Relaxed structures: MnPt7Ge2

Films of MnPt7Ge2 with (100) faces were cut to different thicknesses. Each has the bulk's composition, and bare surfaces. Indices refer to the conventional cell of the ordered crystal (I4/mmm). The in-plane lattice was held at the bulk's, and all atoms relaxed.

MnPt7Ge2 (I4/mmm), spin-polarized, relaxed in PBEsol:
{"group": "I4/mmm", "cell": {"a": 3.949, "c": 20.114}, "sites": [["Ge", "4e", 0, 0, 0.3275], ["Mn", "2a", 0, 0, 0], ["Pt", "2b", 0, 0, 0.5], ["Pt", "4d", 0, 0.5, 0.25], ["Pt", "8g", 0, 0.5, 0.0959]]}

The (100) surface of MnPt7Ge2 (I4/mmm), 3.9 Å film, spin-polarized, relaxed in r2SCAN:
20
Lattice="20.1725 0 0 0 3.9795 0 0 0 14.9725" pbc="T T F"
Ge 3.573 1.99 6.267
Ge 16.599 1.99 6.267
Pt 5.018 0 6.496
Pt 15.155 0 6.496
Pt 2.088 0 6.592
Pt 7.842 0 6.599
Pt 12.331 0 6.599
Pt 18.084 0 6.592
Pt 0 1.99 6.723
Mn 10.086 1.99 6.652
Pt 10.086 0 8.249
Mn 0 0 8.32
Pt 2.245 1.99 8.373
Pt 7.998 1.99 8.381
Pt 12.174 1.99 8.381
Pt 17.928 1.99 8.373
Pt 5.069 1.99 8.477
Pt 15.104 1.99 8.477
Ge 6.513 0 8.705
Ge 13.659 0 8.705

The (100) surface of MnPt7Ge2 (I4/mmm), 3.9 Å film, spin-polarized, relaxed in PBEsol:
20
Lattice="20.1145 0 0 0 3.9486 0 0 0 14.9725" pbc="T T F"
Ge 3.556 1.974 6.255
Ge 16.559 1.974 6.255
Pt 5.005 0 6.512
Pt 15.11 0 6.512
Pt 2.049 0 6.596
Pt 7.843 0 6.614
Pt 12.271 0 6.614
Pt 18.065 0 6.596
Pt 0 1.974 6.7
Mn 10.057 1.974 6.695
Mn 0 0 8.277
Pt 10.057 0 8.272
Pt 2.214 1.974 8.359
Pt 8.008 1.974 8.377
Pt 12.107 1.974 8.377
Pt 17.9 1.974 8.359
Pt 5.053 1.974 8.461
Pt 15.062 1.974 8.461
Ge 6.501 0 8.718
Ge 13.613 0 8.718

The (100) surface of MnPt7Ge2 (I4/mmm), 5.9 Å film, spin-polarized, relaxed in r2SCAN:
30
Lattice="20.1725 0 0 0 3.9795 0 0 0 16.9449" pbc="T T F"
Ge 3.415 1.99 6.308
Ge 16.757 1.99 6.308
Pt 1.911 0 6.602
Pt 4.814 0 6.577
Pt 8.183 0 6.588
Pt 11.99 0 6.588
Pt 15.358 0 6.577
Pt 18.261 0 6.602
Pt 0 1.99 6.59
Mn 10.086 1.99 6.615
Mn 0 0 8.472
Ge 6.483 0 8.472
Pt 10.086 0 8.472
Ge 13.69 0 8.472
Pt 2.054 1.99 8.472
Pt 5.015 1.99 8.472
Pt 8.017 1.99 8.472
Pt 12.155 1.99 8.472
Pt 15.158 1.99 8.472
Pt 18.119 1.99 8.472
Pt 1.911 0 10.343
Pt 18.261 0 10.343
Mn 10.086 1.99 10.33
Pt 4.814 0 10.368
Pt 8.183 0 10.357
Pt 11.99 0 10.357
Pt 15.358 0 10.368
Pt 0 1.99 10.355
Ge 3.415 1.99 10.637
Ge 16.757 1.99 10.637

The (100) surface of MnPt7Ge2 (I4/mmm), 5.9 Å film, spin-polarized, relaxed in PBEsol:
30
Lattice="20.1145 0 0 0 3.9486 0 0 0 16.9449" pbc="T T F"
Ge 3.396 1.974 6.271
Ge 16.718 1.974 6.271
Pt 1.886 0 6.644
Pt 4.782 0 6.597
Pt 8.222 0 6.586
Pt 11.892 0 6.586
Pt 15.332 0 6.597
Pt 18.229 0 6.644
Mn 10.057 1.974 6.647
Pt 0 1.974 6.661
Mn 0 0 8.472
Ge 6.48 0 8.472
Pt 10.057 0 8.472
Ge 13.635 0 8.472
Pt 2.09 1.974 8.472
Pt 5.003 1.974 8.472
Pt 8.007 1.974 8.472
Pt 12.108 1.974 8.472
Pt 15.111 1.974 8.472
Pt 18.025 1.974 8.472
Pt 1.886 0 10.301
Pt 4.782 0 10.348
Pt 15.332 0 10.348
Pt 18.229 0 10.301
Pt 0 1.974 10.284
Mn 10.057 1.974 10.298
Pt 8.222 0 10.359
Pt 11.892 0 10.359
Ge 3.396 1.974 10.674
Ge 16.718 1.974 10.674

The (100) surface of MnPt7Ge2 (I4/mmm), 7.9 Å film, spin-polarized, relaxed in r2SCAN:
40
Lattice="20.1725 0 0 0 3.9795 0 0 0 18.9174" pbc="T T F"
Ge 3.342 1.99 6.305
Ge 16.83 1.99 6.305
Pt 8.258 0 6.522
Pt 11.914 0 6.522
Pt 4.728 0 6.572
Pt 15.444 0 6.572
Mn 10.086 1.99 6.591
Pt 1.889 0 6.675
Pt 18.284 0 6.675
Pt 0 1.99 6.726
Ge 6.51 0 8.282
Ge 13.662 0 8.282
Pt 10.086 0 8.497
Pt 5.001 1.99 8.471
Pt 8.074 1.99 8.457
Pt 12.099 1.99 8.457
Pt 15.171 1.99 8.471
Mn 0 0 8.553
Pt 2.074 1.99 8.567
Pt 18.098 1.99 8.567
Pt 5.085 0 10.446
Pt 8.012 0 10.35
Pt 12.16 0 10.35
Pt 15.088 0 10.446
Pt 0 1.99 10.421
Mn 10.086 1.99 10.364
Pt 2.012 0 10.46
Pt 18.16 0 10.46
Ge 3.576 1.99 10.635
Ge 16.596 1.99 10.635
Pt 10.086 0 12.191
Pt 8.198 1.99 12.243
Pt 11.975 1.99 12.243
Mn 0 0 12.327
Pt 5.358 1.99 12.346
Pt 14.814 1.99 12.346
Pt 1.828 1.99 12.395
Pt 18.344 1.99 12.395
Ge 6.744 0 12.612
Ge 13.429 0 12.612

The (100) surface of MnPt7Ge2 (I4/mmm), 7.9 Å film, spin-polarized, relaxed in PBEsol:
40
Lattice="20.1145 0 0 0 3.9486 0 0 0 18.9174" pbc="T T F"
Ge 3.297 1.974 6.249
Ge 16.817 1.974 6.249
Pt 4.665 0 6.592
Pt 8.366 0 6.569
Pt 11.748 0 6.569
Pt 15.45 0 6.592
Pt 1.857 0 6.7
Pt 18.258 0 6.7
Mn 10.057 1.974 6.732
Pt 0 1.974 6.757
Ge 6.493 0 8.232
Ge 13.622 0 8.232
Mn 0 0 8.513
Pt 4.98 1.974 8.479
Pt 8.049 1.974 8.493
Pt 12.066 1.974 8.493
Pt 15.135 1.974 8.479
Pt 10.057 0 8.633
Pt 2.121 1.974 8.553
Pt 17.993 1.974 8.553
Pt 0 1.974 10.285
Pt 2.008 0 10.425
Pt 5.078 0 10.438
Pt 7.936 0 10.364
Pt 12.179 0 10.364
Pt 15.037 0 10.438
Pt 18.106 0 10.425
Mn 10.057 1.974 10.405
Ge 3.564 1.974 10.685
Ge 16.55 1.974 10.685
Mn 0 0 12.185
Pt 10.057 0 12.161
Pt 8.201 1.974 12.218
Pt 11.914 1.974 12.218
Pt 1.691 1.974 12.349
Pt 5.393 1.974 12.325
Pt 14.722 1.974 12.325
Pt 18.423 1.974 12.349
Ge 6.76 0 12.668
Ge 13.355 0 12.668
